Computed properties of Y2Ru3Au (R-3m)

This crystal was derived from Y2Ru3Cu (R-3m) by replacing Cu by Au.

Method
The geometry is from r2SCAN (VASP, 520 eV cutoff) under symmetry constraints. Single-point runs followed with the hybrid HSE06 (VASP). Values from PBEsol (VASP) and the machine-learned potential PET-OMat-S follow a separate relaxation.

Computing times, on virtual CPUs of a shared Intel Xeon server
Method | k-points | One run
r2SCAN (VASP) | 9×9×9 | not given
r2SCAN (GPAW) | 9×9×9 | 2.5 min on 8 CPUs
PBEsol (VASP) | 9×9×9 | not given
SCAN (VASP) | 9×9×9 | not given
HSE06 (VASP) | 8×8×8 | not given
PET-OMat-S | n/a | under 1 s on 1 CPU
One run is the wall time to compute the 6-atom cell from scratch, at fixed geometry with those k-points, plus any analysis of its bands, orbitals and charges, which differs between methods. HSE06 (VASP) takes its exact exchange from every second k-point along each axis.

HSE06 tends to make a metal's bands too wide and its moments too large, so a GGA is often nearer to measurement. The density of states is a broadened average over interpolated bands, and can be 20% or more from the value at the Fermi level itself.

Structure
The crystal is trigonal (R-3m). Its primitive cell in extended XYZ format, in Å:
6
Lattice="0 -3.0484 4.547 2.64 1.5242 4.547 -2.64 1.5242 4.547" pbc="T T T"
Au 0 0 0
Y 0 0 5.199
Y 0 0 8.442
Ru -1.32 0.762 2.273
Ru 0 -1.524 2.273
Ru 1.32 0.762 2.273

Properties
Method | Formation energy (eV/atom) | Volume per atom (Å³) | Bulk modulus (GPa) | Density of states at E_F (states/eV per atom)
r2SCAN | −0.400 | 18.30 | n/a | 1.05
HSE06 | n/a | n/a | n/a | 0.49
PBEsol | −0.349 | 17.80 | n/a | 1.10
PET-OMat-S | −0.363 | 18.47 | 152 | n/a

It has no band gap in r2SCAN, and the states at the Fermi level are mainly Ru d. It has none in HSE06 either.

Stability
At 0 K, PET-OMat-S finds no imaginary vibration in a supercell of 48 atoms.